Relaxed structures: LiLa2RuO6

Biaxial strain was applied to LiLa2RuO6 in the (001) plane. Positive strain is tensile. Indices refer to the conventional cell of the ordered crystal (C2/m). The atoms and the rest of the lattice relaxed, so that the only stress is the imposed one.

LiLa2RuO6 (C2/m), -1.2% biaxial strain in the (001) plane, spin-polarized, relaxed in HSE06 (VASP):
{"group": "C2/m", "cell": {"a": 9.516, "b": 5.416, "c": 5.612, "beta": 124.85}, "sites": [["La", "4i", 0.2498, 0.5, 0.2576], ["Li", "2a", 0, 0, 0], ["O", "4i", 0.2384, 0.5, 0.8244], ["O", "8j", 0.0487, 0.2536, 0.3091], ["Ru", "2d", 0, 0.5, 0.5]]}

LiLa2RuO6 (C2/m), -1.2% biaxial strain in the (001) plane, spin-polarized, relaxed in PBEsol (Quantum ESPRESSO):
{"group": "C2/m", "cell": {"a": 9.451, "b": 5.384, "c": 5.607, "beta": 125.07}, "sites": [["La", "4i", 0.2497, 0.5, 0.2559], ["Li", "2a", 0, 0, 0], ["O", "4i", 0.2418, 0.5, 0.8259], ["O", "8j", 0.0474, 0.2515, 0.3055], ["Ru", "2d", 0, 0.5, 0.5]]}

LiLa2RuO6 (C2/m), -1.2% biaxial strain in the (001) plane, spin-polarized, relaxed in r2SCAN (VASP):
{"group": "C2/m", "cell": {"a": 9.517, "b": 5.426, "c": 5.631, "beta": 125.04}, "sites": [["La", "4i", 0.2496, 0.5, 0.2555], ["Li", "2a", 0, 0, 0], ["O", "4i", 0.2412, 0.5, 0.8248], ["O", "8j", 0.0468, 0.2523, 0.3055], ["Ru", "2d", 0, 0.5, 0.5]]}

LiLa2RuO6 (C2/m), -2.4% biaxial strain in the (001) plane, spin-polarized, relaxed in HSE06 (VASP):
{"group": "C2/m", "cell": {"a": 9.401, "b": 5.35, "c": 5.633, "beta": 124.44}, "sites": [["La", "4i", 0.2493, 0, 0.7443], ["Li", "2a", 0, 0, 0], ["O", "4i", 0.2391, 0.5, 0.823], ["O", "8j", 0.0482, 0.2516, 0.3086], ["Ru", "2d", 0, 0.5, 0.5]]}

LiLa2RuO6 (C2/m), -2.4% biaxial strain in the (001) plane, spin-polarized, relaxed in PBEsol (Quantum ESPRESSO):
{"group": "C2/m", "cell": {"a": 9.336, "b": 5.319, "c": 5.633, "beta": 124.64}, "sites": [["La", "4i", 0.2494, 0, 0.7459], ["Li", "2a", 0, 0, 0], ["O", "4i", 0.2422, 0.5, 0.8247], ["O", "8j", 0.047, 0.2494, 0.3052], ["Ru", "2d", 0, 0.5, 0.5]]}

LiLa2RuO6 (C2/m), -2.4% biaxial strain in the (001) plane, spin-polarized, relaxed in r2SCAN (VASP):
{"group": "C2/m", "cell": {"a": 9.401, "b": 5.36, "c": 5.653, "beta": 124.62}, "sites": [["La", "4i", 0.2497, 0, 0.7465], ["Li", "2a", 0, 0, 0], ["O", "4i", 0.2417, 0.5, 0.8236], ["O", "8j", 0.0464, 0.2504, 0.3051], ["Ru", "2d", 0, 0.5, 0.5]]}

LiLa2RuO6 (C2/m), -3.6% biaxial strain in the (001) plane, spin-polarized, relaxed in HSE06 (VASP):
{"group": "C2/m", "cell": {"a": 9.285, "b": 5.285, "c": 5.659, "beta": 124.03}, "sites": [["La", "4i", 0.2484, 0, 0.7463], ["Li", "2a", 0, 0, 0], ["O", "4i", 0.2397, 0.5, 0.822], ["O", "8j", 0.0478, 0.2497, 0.3083], ["Ru", "2d", 0, 0.5, 0.5]]}

LiLa2RuO6 (C2/m), -3.6% biaxial strain in the (001) plane, spin-polarized, relaxed in PBEsol (Quantum ESPRESSO):
{"group": "C2/m", "cell": {"a": 9.222, "b": 5.253, "c": 5.664, "beta": 124.2}, "sites": [["La", "4i", 0.2485, 0, 0.7477], ["Li", "2a", 0, 0, 0], ["O", "4i", 0.2425, 0.5, 0.8239], ["O", "8j", 0.0469, 0.2474, 0.3052], ["Ru", "2d", 0, 0.5, 0.5]]}

LiLa2RuO6 (C2/m), -3.6% biaxial strain in the (001) plane, spin-polarized, relaxed in r2SCAN (VASP):
{"group": "C2/m", "cell": {"a": 9.286, "b": 5.294, "c": 5.681, "beta": 124.19}, "sites": [["La", "4i", 0.249, 0, 0.7483], ["Li", "2a", 0, 0, 0], ["O", "4i", 0.2421, 0.5, 0.8227], ["O", "8j", 0.0462, 0.2485, 0.305], ["Ru", "2d", 0, 0.5, 0.5]]}

LiLa2RuO6 (C2/m), -3.6% biaxial strain in the (001) plane, other dimensions held, spin-polarized, relaxed in HSE06 (VASP):
{"group": "C2/m", "cell": {"a": 9.285, "b": 5.285, "c": 5.526, "beta": 124.26}, "sites": [["La", "4i", 0.2496, 0, 0.7464], ["Li", "2a", 0, 0, 0], ["O", "4i", 0.2418, 0.5, 0.8189], ["O", "8j", 0.0438, 0.2499, 0.3007], ["Ru", "2d", 0, 0.5, 0.5]]}

LiLa2RuO6 (C2/m), -3.6% biaxial strain in the (001) plane, other dimensions held, spin-polarized, relaxed in PBEsol (Quantum ESPRESSO):
{"group": "C2/m", "cell": {"a": 9.221, "b": 5.253, "c": 5.518, "beta": 124.52}, "sites": [["La", "4i", 0.2499, 0, 0.748], ["Li", "2a", 0, 0, 0], ["O", "4i", 0.2451, 0.5, 0.8204], ["O", "8j", 0.0422, 0.2478, 0.2967], ["Ru", "2d", 0, 0.5, 0.5]]}

LiLa2RuO6 (C2/m), -3.6% biaxial strain in the (001) plane, other dimensions held, spin-polarized, relaxed in r2SCAN (VASP):
{"group": "C2/m", "cell": {"a": 9.286, "b": 5.294, "c": 5.544, "beta": 124.47}, "sites": [["La", "4i", 0.2499, 0.5, 0.2517], ["Li", "2a", 0, 0, 0], ["O", "4i", 0.2443, 0.5, 0.8195], ["O", "8j", 0.042, 0.2487, 0.2972], ["Ru", "2d", 0, 0.5, 0.5]]}
